Crystal record: In4Al4N2As3P3 (Cm)

This crystal was derived from In2Al2NAs3 (Amm2; itself made from InAs by substitution) by replacing 50% of the As by P in an ordered pattern.

Method
Structure relaxed by r2SCAN in the program VASP. Relaxed separately: PBEsol (VASP) and the machine-learned potential PET-MAD-S 1.6.

Computing times, on virtual CPUs of a shared Intel Xeon server
Method | k-points | One run
r2SCAN (VASP) | 5×5×5 | not given
r2SCAN (GPAW) | 5×5×5 | 15 min on 8 CPUs
PBEsol (VASP) | 5×5×5 | not given
mBEEF (VASP) | 5×5×5 | not given
PET-MAD-S 1.6 | n/a | under 1 s on 1 CPU
One run is the wall time to compute the 16-atom cell from scratch, at fixed geometry with those k-points, plus any analysis of its bands, orbitals and charges, which differs between methods.

The formation energy's elemental references include orthorhombic P.

Structure
data_In4Al4N2As3P3
_symmetry_space_group_name_H-M 'Cm'
_symmetry_Int_Tables_number 8
_cell_length_a 13.371
_cell_length_b 7.876
_cell_length_c 7.775
_cell_angle_alpha 90
_cell_angle_beta 125.38
_cell_angle_gamma 90
loop_
_atom_site_label
_atom_site_fract_x
_atom_site_fract_y
_atom_site_fract_z
N1 0.0154 0.2485 0.5157
Al1 0.1135 0.2495 0.4053
Al2 0.1115 0.2451 0.82
P1 0.234 0 0.4868
P2 0.7329 0 0.4853
P3 0.2345 0 0.982
As1 0.7345 0 0.9826
As2 0.0224 0.2509 0.0229
In1 0.8782 0 0.8722
In2 0.3755 0 0.8748
In3 0.3914 0 0.392
In4 0.8933 0 0.3964

Stability
At 0 K, PET-MAD-S 1.6 finds no imaginary vibration at the zone centre. Its r2SCAN energy of mixing from In2Al2NAs3 and In2Al2NP3 in the Amm2 structure is +7 meV/atom.

Properties
Method | Formation energy (eV/atom) | Volume per atom (Å³) | Bulk modulus (GPa)
r2SCAN | −0.428 | 20.86 | n/a
PBEsol | −0.282 | 20.70 | n/a
PET-MAD-S 1.6 | −0.413 | 20.95 | 77

It has no band gap in r2SCAN. The tight-binding model GFN1-xTB has no result, as it relaxes the crystal to another structure.